Relaxed structures: CaCu2O4

In CaCu2O4, one Ca atom in 4 was replaced by Mg, Sr or Lu. All runs used one cell of 28 atoms, in which the atoms and the lattice relaxed.

CaCu2O4 (I41/a), relaxed in PBEsol+U (SIESTA):
{"group": "I4_1/a", "origin": 2, "cell": {"a": 5.679, "c": 9.429}, "sites": [["Ca", "4a", 0, 0.25, 0.125], ["Cu", "8d", 0, 0, 0.5], ["O", "16f", 0.1397, 0.4708, 0.3238]]}

Mg substituting for Ca in CaCu2O4 (I41/a), 1 in 4, relaxed in r2SCAN (VASP):
{"group": "P-4", "cell": {"a": 5.629, "c": 9.398}, "sites": [["Ca", "1b", 0, 0, 0.5], ["Ca", "2g", 0, 0.5, 0.2458], ["Cu", "4h", 0.0072, 0.7433, 0.8767], ["Cu", "4h", 0.2528, 0.4997, 0.6264], ["Mg", "1c", 0.5, 0.5, 0], ["O", "4h", 0.1352, 0.2241, 0.7019], ["O", "4h", 0.1674, 0.7197, 0.0463], ["O", "4h", 0.2216, 0.3619, 0.4495], ["O", "4h", 0.2887, 0.635, 0.8039]]}

Mg substituting for Ca in CaCu2O4 (I41/a), 1 in 4, relaxed in PBEsol (VASP):
{"group": "P-4", "cell": {"a": 5.614, "c": 9.372}, "sites": [["Ca", "1b", 0, 0, 0.5], ["Ca", "2g", 0, 0.5, 0.246], ["Cu", "4h", 0.0066, 0.7435, 0.8767], ["Cu", "4h", 0.2525, 0.4996, 0.6262], ["Mg", "1c", 0.5, 0.5, 0], ["O", "4h", 0.1372, 0.2225, 0.7018], ["O", "4h", 0.1679, 0.7185, 0.0465], ["O", "4h", 0.2204, 0.3604, 0.4493], ["O", "4h", 0.2893, 0.6364, 0.8039]]}

Mg substituting for Ca in CaCu2O4 (I41/a), 1 in 4, relaxed in PBEsol+U (SIESTA):
{"group": "P-4", "cell": {"a": 5.601, "c": 9.407}, "sites": [["Ca", "1b", 0, 0, 0.5], ["Ca", "2g", 0, 0.5, 0.2459], ["Cu", "4h", 0.006, 0.7439, 0.8766], ["Cu", "4h", 0.2522, 0.4999, 0.6262], ["Mg", "1c", 0.5, 0.5, 0], ["O", "4h", 0.1336, 0.2202, 0.7002], ["O", "4h", 0.1625, 0.7156, 0.0482], ["O", "4h", 0.2179, 0.3644, 0.4478], ["O", "4h", 0.2911, 0.6331, 0.8054]]}

Sr substituting for Ca in CaCu2O4 (I41/a), 1 in 4, relaxed in r2SCAN (VASP):
{"group": "P-4", "cell": {"a": 5.774, "c": 9.449}, "sites": [["Ca", "1b", 0, 0, 0.5], ["Ca", "2g", 0, 0.5, 0.2528], ["Cu", "4h", 0.0056, 0.2454, 0.8738], ["Cu", "4h", 0.248, 0.4999, 0.624], ["O", "4h", 0.1264, 0.727, 0.0509], ["O", "4h", 0.1482, 0.2245, 0.7], ["O", "4h", 0.2269, 0.355, 0.4512], ["O", "4h", 0.265, 0.6472, 0.7959], ["Sr", "1c", 0.5, 0.5, 0]]}

Sr substituting for Ca in CaCu2O4 (I41/a), 1 in 4, relaxed in PBEsol (VASP):
{"group": "P-4", "cell": {"a": 5.758, "c": 9.419}, "sites": [["Ca", "1b", 0, 0, 0.5], ["Ca", "2g", 0, 0.5, 0.2529], ["Cu", "4h", 0.0054, 0.2454, 0.8738], ["Cu", "4h", 0.2478, 0.5, 0.6239], ["O", "4h", 0.1277, 0.7261, 0.0512], ["O", "4h", 0.1493, 0.2236, 0.6998], ["O", "4h", 0.2257, 0.3535, 0.451], ["O", "4h", 0.2663, 0.6488, 0.796], ["Sr", "1c", 0.5, 0.5, 0]]}

Sr substituting for Ca in CaCu2O4 (I41/a), 1 in 4, relaxed in PBEsol+U (SIESTA):
{"group": "P-4", "cell": {"a": 5.737, "c": 9.46}, "sites": [["Ca", "1b", 0, 0, 0.5], ["Ca", "2g", 0, 0.5, 0.2532], ["Cu", "4h", 0.0056, 0.245, 0.8737], ["Cu", "4h", 0.2478, 0.4997, 0.6238], ["O", "4h", 0.1233, 0.7235, 0.0527], ["O", "4h", 0.1459, 0.2203, 0.6982], ["O", "4h", 0.2231, 0.3566, 0.4496], ["O", "4h", 0.2686, 0.645, 0.7972], ["Sr", "1c", 0.5, 0.5, 0]]}

Lu substituting for Ca in CaCu2O4 (I41/a), 1 in 4, relaxed in r2SCAN (VASP):
{"group": "P-4", "cell": {"a": 5.668, "c": 9.467}, "sites": [["Ca", "1b", 0, 0, 0.5], ["Ca", "2g", 0, 0.5, 0.2518], ["Cu", "4h", 0.0062, 0.7453, 0.8752], ["Cu", "4h", 0.2533, 0.4989, 0.6256], ["Lu", "1c", 0.5, 0.5, 0], ["O", "4h", 0.1367, 0.2244, 0.7008], ["O", "4h", 0.1603, 0.7203, 0.0484], ["O", "4h", 0.2229, 0.3598, 0.4505], ["O", "4h", 0.2891, 0.6375, 0.8029]]}

Lu substituting for Ca in CaCu2O4 (I41/a), 1 in 4, relaxed in PBEsol (VASP):
{"group": "P-4", "cell": {"a": 5.649, "c": 9.433}, "sites": [["Ca", "1b", 0, 0, 0.5], ["Ca", "2g", 0, 0.5, 0.252], ["Cu", "4h", 0.006, 0.7452, 0.8754], ["Cu", "4h", 0.2531, 0.4989, 0.6257], ["Lu", "1c", 0.5, 0.5, 0], ["O", "4h", 0.1382, 0.2231, 0.7008], ["O", "4h", 0.1611, 0.719, 0.0489], ["O", "4h", 0.2217, 0.3583, 0.4504], ["O", "4h", 0.2902, 0.6388, 0.8032]]}

Lu substituting for Ca in CaCu2O4 (I41/a), 1 in 4, relaxed in PBEsol+U (SIESTA):
{"group": "P-4", "cell": {"a": 5.633, "c": 9.471}, "sites": [["Ca", "1b", 0, 0, 0.5], ["Ca", "2g", 0, 0.5, 0.2513], ["Cu", "4h", 0.0054, 0.7456, 0.8754], ["Cu", "4h", 0.2527, 0.4991, 0.6256], ["Lu", "1c", 0.5, 0.5, 0], ["O", "4h", 0.135, 0.2205, 0.6992], ["O", "4h", 0.1575, 0.7156, 0.0502], ["O", "4h", 0.219, 0.362, 0.4489], ["O", "4h", 0.292, 0.636, 0.8045]]}
